Relaxed structures: MgCdZn3O5

In MgCdZn3O5, every O atom was replaced by S, Se or Te. Each began in the structure of MgCdZn3O5, and the atoms and the lattice relaxed within its symmetry.

MgCdZn3O5 (R3m), relaxed in r2SCAN:
{"group": "R3m", "cell": {"a": 3.272, "c": 40.782}, "sites": [["Cd", "3a", 0, 0, 0.5984], ["Mg", "3a", 0, 0, 0.0046], ["O", "3a", 0, 0, 0.1474], ["O", "3a", 0, 0, 0.3531], ["O", "3a", 0, 0, 0.5445], ["O", "3a", 0, 0, 0.7503], ["O", "3a", 0, 0, 0.9568], ["Zn", "3a", 0, 0, 0.1955], ["Zn", "3a", 0, 0, 0.4011], ["Zn", "3a", 0, 0, 0.7984]]}

MgCdZn3O5 (R3m), relaxed in PBEsol:
{"group": "R3m", "cell": {"a": 3.27, "c": 40.707}, "sites": [["Cd", "3a", 0, 0, 0.5982], ["Mg", "3a", 0, 0, 0.0046], ["O", "3a", 0, 0, 0.1474], ["O", "3a", 0, 0, 0.3531], ["O", "3a", 0, 0, 0.5445], ["O", "3a", 0, 0, 0.7504], ["O", "3a", 0, 0, 0.9566], ["Zn", "3a", 0, 0, 0.1956], ["Zn", "3a", 0, 0, 0.4011], ["Zn", "3a", 0, 0, 0.7985]]}

MgCdZn3O5 (R3m), relaxed in r2SCAN+D3(BJ):
{"group": "R3m", "cell": {"a": 3.259, "c": 40.668}, "sites": [["Cd", "3a", 0, 0, 0.4017], ["Mg", "3a", 0, 0, 0.9954], ["O", "3a", 0, 0, 0.0431], ["O", "3a", 0, 0, 0.2497], ["O", "3a", 0, 0, 0.4555], ["O", "3a", 0, 0, 0.6469], ["O", "3a", 0, 0, 0.8526], ["Zn", "3a", 0, 0, 0.2016], ["Zn", "3a", 0, 0, 0.5989], ["Zn", "3a", 0, 0, 0.8045]]}

MgCdZn3S5 (R3m), relaxed in r2SCAN:
{"group": "R3m", "cell": {"a": 3.904, "c": 48.33}, "sites": [["Cd", "3a", 0, 0, 0.5972], ["Mg", "3a", 0, 0, 0.0032], ["S", "3a", 0, 0, 0.148], ["S", "3a", 0, 0, 0.3544], ["S", "3a", 0, 0, 0.5449], ["S", "3a", 0, 0, 0.7512], ["S", "3a", 0, 0, 0.9527], ["Zn", "3a", 0, 0, 0.1963], ["Zn", "3a", 0, 0, 0.4026], ["Zn", "3a", 0, 0, 0.7995]]}

MgCdZn3S5 (R3m), relaxed in PBEsol:
{"group": "R3m", "cell": {"a": 3.881, "c": 48.056}, "sites": [["Cd", "3a", 0, 0, 0.403], ["Mg", "3a", 0, 0, 0.997], ["S", "3a", 0, 0, 0.0477], ["S", "3a", 0, 0, 0.2486], ["S", "3a", 0, 0, 0.4551], ["S", "3a", 0, 0, 0.6454], ["S", "3a", 0, 0, 0.8519], ["Zn", "3a", 0, 0, 0.2004], ["Zn", "3a", 0, 0, 0.5972], ["Zn", "3a", 0, 0, 0.8037]]}

MgCdZn3S5 (R3m), relaxed in r2SCAN+D3(BJ):
{"group": "R3m", "cell": {"a": 3.883, "c": 48.109}, "sites": [["Cd", "3a", 0, 0, 0.4029], ["Mg", "3a", 0, 0, 0.9968], ["S", "3a", 0, 0, 0.0472], ["S", "3a", 0, 0, 0.2487], ["S", "3a", 0, 0, 0.4551], ["S", "3a", 0, 0, 0.6456], ["S", "3a", 0, 0, 0.852], ["Zn", "3a", 0, 0, 0.2005], ["Zn", "3a", 0, 0, 0.5973], ["Zn", "3a", 0, 0, 0.8038]]}

MgCdZn3Se5 (R3m), relaxed in r2SCAN:
{"group": "R3m", "cell": {"a": 4.099, "c": 50.676}, "sites": [["Cd", "3a", 0, 0, 0.4027], ["Mg", "3a", 0, 0, 0.9971], ["Se", "3a", 0, 0, 0.0477], ["Se", "3a", 0, 0, 0.2488], ["Se", "3a", 0, 0, 0.4548], ["Se", "3a", 0, 0, 0.6458], ["Se", "3a", 0, 0, 0.8518], ["Zn", "3a", 0, 0, 0.2004], ["Zn", "3a", 0, 0, 0.5974], ["Zn", "3a", 0, 0, 0.8034]]}

MgCdZn3Se5 (R3m), relaxed in PBEsol:
{"group": "R3m", "cell": {"a": 4.076, "c": 50.418}, "sites": [["Cd", "3a", 0, 0, 0.5971], ["Mg", "3a", 0, 0, 0.0027], ["Se", "3a", 0, 0, 0.1482], ["Se", "3a", 0, 0, 0.3545], ["Se", "3a", 0, 0, 0.5452], ["Se", "3a", 0, 0, 0.7513], ["Se", "3a", 0, 0, 0.9518], ["Zn", "3a", 0, 0, 0.1967], ["Zn", "3a", 0, 0, 0.4028], ["Zn", "3a", 0, 0, 0.7997]]}

MgCdZn3Se5 (R3m), relaxed in r2SCAN+D3(BJ):
{"group": "R3m", "cell": {"a": 4.075, "c": 50.424}, "sites": [["Cd", "3a", 0, 0, 0.5972], ["Mg", "3a", 0, 0, 0.0029], ["Se", "3a", 0, 0, 0.1482], ["Se", "3a", 0, 0, 0.3542], ["Se", "3a", 0, 0, 0.5452], ["Se", "3a", 0, 0, 0.7512], ["Se", "3a", 0, 0, 0.9523], ["Zn", "3a", 0, 0, 0.1966], ["Zn", "3a", 0, 0, 0.4026], ["Zn", "3a", 0, 0, 0.7996]]}

MgCdZn3Te5 (R3m), relaxed in r2SCAN:
{"group": "R3m", "cell": {"a": 4.423, "c": 54.651}, "sites": [["Cd", "3a", 0, 0, 0.4028], ["Mg", "3a", 0, 0, 0.9978], ["Te", "3a", 0, 0, 0.0488], ["Te", "3a", 0, 0, 0.2486], ["Te", "3a", 0, 0, 0.4544], ["Te", "3a", 0, 0, 0.6457], ["Te", "3a", 0, 0, 0.8515], ["Zn", "3a", 0, 0, 0.2001], ["Zn", "3a", 0, 0, 0.5972], ["Zn", "3a", 0, 0, 0.803]]}

MgCdZn3Te5 (R3m), relaxed in PBEsol:
{"group": "R3m", "cell": {"a": 4.388, "c": 54.264}, "sites": [["Cd", "3a", 0, 0, 0.5969], ["Mg", "3a", 0, 0, 0.002], ["Te", "3a", 0, 0, 0.1485], ["Te", "3a", 0, 0, 0.3546], ["Te", "3a", 0, 0, 0.5455], ["Te", "3a", 0, 0, 0.7516], ["Te", "3a", 0, 0, 0.9508], ["Zn", "3a", 0, 0, 0.197], ["Zn", "3a", 0, 0, 0.4031], ["Zn", "3a", 0, 0, 0.8]]}

MgCdZn3Te5 (R3m), relaxed in r2SCAN+D3(BJ):
{"group": "R3m", "cell": {"a": 4.395, "c": 54.344}, "sites": [["Cd", "3a", 0, 0, 0.5971], ["Mg", "3a", 0, 0, 0.0022], ["Te", "3a", 0, 0, 0.1485], ["Te", "3a", 0, 0, 0.3544], ["Te", "3a", 0, 0, 0.5455], ["Te", "3a", 0, 0, 0.7514], ["Te", "3a", 0, 0, 0.9513], ["Zn", "3a", 0, 0, 0.1969], ["Zn", "3a", 0, 0, 0.4029], ["Zn", "3a", 0, 0, 0.7999]]}
